Relaxed structures: ZnPbF6

Films of ZnPbF6 with (10-10) faces were cut to different thicknesses. Each has the bulk's composition, and bare surfaces. The in-plane lattice was held at the bulk's, and all atoms relaxed.

ZnPbF6 (R-3), relaxed in PBEsol:
{"group": "R-3", "cell": {"a": 5.275, "c": 14.24}, "sites": [["F", "18f", 0.0076, 0.6354, 0.2485], ["Pb", "3a", 0, 0, 0], ["Zn", "3b", 0, 0, 0.5]]}

The (10-10) surface of ZnPbF6 (R-3), 4.6 Å film, relaxed in PBEsol:
24
Lattice="5.2754 0 0 0 14.2397 0 0 0 16.4001" pbc="T T F"
F 1.775 12.685 5.418
F 3.534 4.843 5.998
Zn 2.642 11.664 6.565
F 4.073 10.464 6.672
F 0.879 3.496 6.789
F 0.985 8.477 6.8
F 3.461 2.033 7.25
F 0.918 0.712 7.58
Pb 2.639 4.213 7.65
F 3.48 13.193 7.772
F 1.462 11.042 8.013
Zn 0 2.373 8.2
Pb 0 9.493 8.2
F 3.813 7.944 8.387
F 1.795 5.793 8.628
Pb 2.637 0.533 8.75
F 4.357 4.035 8.821
F 1.815 2.713 9.15
F 4.396 1.251 9.611
F 4.291 10.509 9.6
F 1.202 8.522 9.728
Zn 2.634 7.322 9.835
F 1.742 14.143 10.403
F 3.501 6.301 10.982

The (10-10) surface of ZnPbF6 (R-3), 7.6 Å film, relaxed in PBEsol:
40
Lattice="5.2754 0 0 0 14.2397 0 0 0 19.4458" pbc="T T F"
F 3.355 5.013 5.352
F 1.731 12.827 5.503
F 0.524 8.26 6.463
Zn 2.672 11.858 6.628
F 4.161 10.694 6.686
F 3.889 2.411 6.855
F 0.906 3.574 7.036
Pb 2.868 4.229 7.1
F 1.559 10.742 7.84
Pb 5.239 9.387 8.009
F 2.192 5.933 8.054
F 3.291 13.143 8.098
F 1.614 1.339 8.434
F 3.477 8.302 8.385
Zn 5.245 2.479 8.48
F 3.734 3.832 8.926
F 0.927 8.104 9.395
F 4.45 10.636 9.529
F 4.386 1.146 9.614
Pb 2.638 0 9.723
Zn 2.638 7.12 9.723
F 0.889 13.094 9.832
F 0.826 3.604 9.917
F 4.349 6.136 10.051
F 1.541 10.408 10.52
Zn 0.031 11.761 10.966
F 3.662 12.901 11.012
F 1.798 5.938 11.061
F 1.985 1.097 11.348
Pb 0.037 4.852 11.437
F 3.083 8.307 11.392
F 3.717 3.498 11.606
Pb 2.408 10.011 12.346
F 4.37 10.666 12.409
F 1.386 11.829 12.59
Zn 2.604 2.382 12.818
F 1.115 3.545 12.76
F 4.751 5.98 12.983
F 3.544 1.413 13.943
F 1.92 9.227 14.094
